Computed properties of Ti3RuZnCd (I4/mmm)

This crystal was built from Ti3RuZn2 (P4/mmm) by replacing 50% of the Zn by Cd in an ordered pattern.

Structure relaxed by PBEsol in our DFT code. Relaxed separately: the hybrid HSE06 (our DFT code), the machine-learned potential MACE-MPA-0 and r2SCAN (our DFT code).

Computing times, on virtual CPUs of a shared AMD EPYC server
Method | k-points | One run
PBEsol (our DFT code) | 7×7×7 | 49 s on 1 CPU
r2SCAN-L (VASP) | 7×7×7 | not given
r2SCAN (our DFT code) | 7×7×7 | 61 s on 1 CPU
HSE06 (our DFT code) | 7×7×7 | 73 s on 12 CPUs
MACE-MPA-0 | n/a | under 1 s on 1 CPU
One run is the wall time to compute the 12-atom cell from scratch, at fixed geometry with those k-points, plus any analysis of its bands, orbitals and charges, which differs between methods.

HSE06 tends to make a metal's bands too wide and its moments too large, so a GGA is often nearer to measurement. The density of states is a broadened average over interpolated bands, and can be 20% or more from the value at the Fermi level itself.

Property | PBEsol | HSE06 | MACE-MPA-0 | r2SCAN
Formation energy (eV/atom) | −0.271 | −0.294 | −0.236 | −0.294
Volume per atom (Å³) | 15.73 | 16.03 | 16.34 | 16.07
Bulk modulus (GPa) | 141 | 140 | 121 | 139
Density of states within 0.4 eV of E_F (states/eV per atom) | 0.80 | 0.48 | n/a | 0.72
Shear modulus (GPa) | 57 | 62 | 36 | 59
Debye temperature from elasticity (K) | 370 | 384 | 296 | 376

It has no band gap in PBEsol, and the states at the Fermi level are mainly Ti d. It has none in HSE06 either.

At 0 K, PBEsol finds no imaginary vibration at the zone centre. Its PBEsol energy of mixing from Ti3RuZn2 and Ti3RuCd2 in the P4/mmm structure is +32 meV/atom.

Tetragonal, I4/mmm (No. 139), with a = 4.348 Å, c = 19.969 Å
Ti 4d (0, 1/2, 1/4), 8g (0, 1/2, 0.0739)
Cd 4e (0, 0, 0.3373)
Zn 4e (0, 0, 0.1631)
Ru 2b (0, 0, 1/2), 2a (0, 0, 0)